Relaxed structures: InGa3As4

One point defect at a time was put into InGa3As4: Ga-on-In antisite; As-on-In antisite; F interstitial. The perfect cell has 32 atoms. Its lattice was held, and the atoms relaxed.

InGa3As4 (R3m), relaxed in PBEsol (GPAW):
{"group": "R3m", "cell": {"a": 4.092, "c": 40.178}, "sites": [["As", "3a", 0, 0, 0.1886], ["As", "3a", 0, 0, 0.4412], ["As", "3a", 0, 0, 0.6842], ["As", "3a", 0, 0, 0.9364], ["Ga", "3a", 0, 0, 0.25], ["Ga", "3a", 0, 0, 0.5024], ["Ga", "3a", 0, 0, 0.9978], ["In", "3a", 0, 0, 0.7495]]}

A neutral Ga-on-In antisite in InGa3As4 (R3m), 32-atom cell, relaxed in PBEsol (GPAW):
{"group": "R3m", "cell": {"a": 8.185, "c": 40.178}, "sites": [["As", "3a", 0, 0, 0.0636], ["As", "3a", 0, 0, 0.3125], ["As", "3a", 0, 0, 0.5587], ["As", "3a", 0, 0, 0.8123], ["As", "9b", 0.0003, 0.5001, 0.8115], ["As", "9b", 0.001, 0.5005, 0.0632], ["As", "9b", 0.1667, 0.3333, 0.6491], ["As", "9b", 0.173, 0.346, 0.8935], ["Ga", "3a", 0, 0, 0.0022], ["Ga", "3a", 0, 0, 0.2498], ["Ga", "3a", 0, 0, 0.4976], ["Ga", "3a", 0, 0, 0.7501], ["Ga", "9b", 0.0025, 0.5013, 0.0015], ["Ga", "9b", 0.1667, 0.3334, 0.0833], ["Ga", "9b", 0.1676, 0.3353, 0.8319], ["In", "9b", 0.1669, 0.3338, 0.5838]]}

A neutral As-on-In antisite in InGa3As4 (R3m), 32-atom cell, spin-polarized, relaxed in PBEsol (GPAW):
{"group": "R3m", "cell": {"a": 8.185, "c": 40.178}, "sites": [["As", "3a", 0, 0, 0.0636], ["As", "3a", 0, 0, 0.2493], ["As", "3a", 0, 0, 0.3169], ["As", "3a", 0, 0, 0.5582], ["As", "3a", 0, 0, 0.8119], ["As", "9b", 0.0006, 0.5003, 0.3163], ["As", "9b", 0.1667, 0.3335, 0.1444], ["As", "9b", 0.1673, 0.3345, 0.3973], ["As", "9b", 0.1684, 0.3368, 0.8917], ["Ga", "3a", 0, 0, 0.0022], ["Ga", "3a", 0, 0, 0.497], ["Ga", "3a", 0, 0, 0.7506], ["Ga", "9b", 0.0012, 0.5006, 0.0027], ["Ga", "9b", 0.1668, 0.3336, 0.083], ["Ga", "9b", 0.1672, 0.3344, 0.8303], ["In", "9b", 0.0029, 0.5015, 0.251]]}

A neutral F interstitial in InGa3As4 (R3m), 32-atom cell, relaxed in PBEsol (GPAW):
{"group": "R3m", "cell": {"a": 8.185, "c": 40.178}, "sites": [["As", "3a", 0, 0, 0.0638], ["As", "3a", 0, 0, 0.3164], ["As", "3a", 0, 0, 0.5518], ["As", "3a", 0, 0, 0.8118], ["As", "9b", 0.0003, 0.5001, 0.0639], ["As", "9b", 0.0052, 0.5026, 0.8107], ["As", "9b", 0.0052, 0.5026, 0.56], ["As", "9b", 0.1695, 0.339, 0.6506], ["F", "3a", 0, 0, 0.6175], ["Ga", "3a", 0, 0, 0.0033], ["Ga", "3a", 0, 0, 0.4925], ["Ga", "3a", 0, 0, 0.7503], ["Ga", "9b", 0.0006, 0.5003, 0.4987], ["Ga", "9b", 0.0021, 0.5011, 0.7497], ["Ga", "9b", 0.168, 0.336, 0.3356], ["In", "3a", 0, 0, 0.2509], ["In", "9b", 0.0194, 0.5097, 0.2524]]}
